Crystal record: Sc2AlInSe6 (Cm)

This crystal was modelled from ScInSe3 (Cmc21) by replacing 50% of the In by Al in an ordered pattern.

Method
r2SCAN+D3(BJ): meta-GGA DFT (VASP), gave the structure
HSE06+D3: hybrid DFT (VASP), relaxed for itself
rev-vdW-DF2: plane-wave DFT (VASP), relaxed for itself

Computing times, on virtual CPUs of a shared AMD EPYC server
Method | k-points | One run
r2SCAN+D3(BJ) (VASP) | 7×4×7 | not given
r2SCAN+D3(BJ) (GPAW) | 7×4×7 | 48 min on 8 CPUs
rev-vdW-DF2 (VASP) | 7×4×7 | not given
HSE06+D3 (VASP) | 4×3×4 | not given
r2SCANh (VASP) | 4×2×4 | not given
One run is the wall time to compute the 10-atom cell from scratch, at fixed geometry with those k-points, plus any analysis of its bands, orbitals and charges, which differs between methods. Semilocal runs correct the energies, forces and stresses of HSE06+D3 (VASP) for a coarse k-mesh, and a single run's time leaves them out.

A machine-learned potential finds that this structure, once disturbed, distorts and gains at least 6 meV per atom. HSE06+D3 (VASP): In tests on layered crystals, this functional mostly had a layer's own lattice within 1%, but put the layers 2 to 3% too far apart. The HSE06+D3 k-mesh is coarse, which can put its gap about 0.05 eV off. A review of the runs doubts the band gap and volume per atom from HSE06+D3 (VASP), as this method may have relaxed the cell to another structure than the given one.

Structure
The crystal is monoclinic (Cm). Its primitive cell in POSCAR format:
Sc2AlInSe6
1.0
3.7833 0 0
0 -0.0021 6.7853
1.8917 -9.5517 0.0027
Sc Se Al In
2 6 1 1
Direct
0.1668 0.4986 0.6663
0.8373 0.0025 0.3254
0.0839 0.811 0.8323
0.908 0.3439 0.184
0.2467 0.1538 0.5065
0.76 0.6501 0.48
0.4138 0.8403 0.1723
0.585 0.3604 0.83
0.3573 0.525 0.2855
0.6412 0.015 0.7177

Sc has 6 Se at 2.63 to 2.81 Å; Al has 5 Se at 2.40 to 2.78 Å; In has 5 Se at 2.58 to 2.92 Å.

Properties
Property | r2SCAN+D3(BJ) | HSE06+D3 | rev-vdW-DF2
Band gap (eV) | 1.01 | 1.48 | 0.51
Formation energy (eV/atom) | −1.331 | n/a | −1.140
Volume per atom (Å³) | 24.52 | 24.57 | 24.60
Harmonic-mean electron mass (m_e) | 0.477 | n/a | n/a
Harmonic-mean hole mass (m_e) | 0.67 | n/a | n/a

In r2SCAN+D3(BJ) the gap is indirect; the valence edge is mainly Se p; the conduction edge is mainly Sc d and In s.

Stability
At 0 K, the machine-learned potential PET-MAD-S 1.6+D3(BJ) finds it unstable, with imaginary vibration at the zone centre (down to 34i cm⁻¹).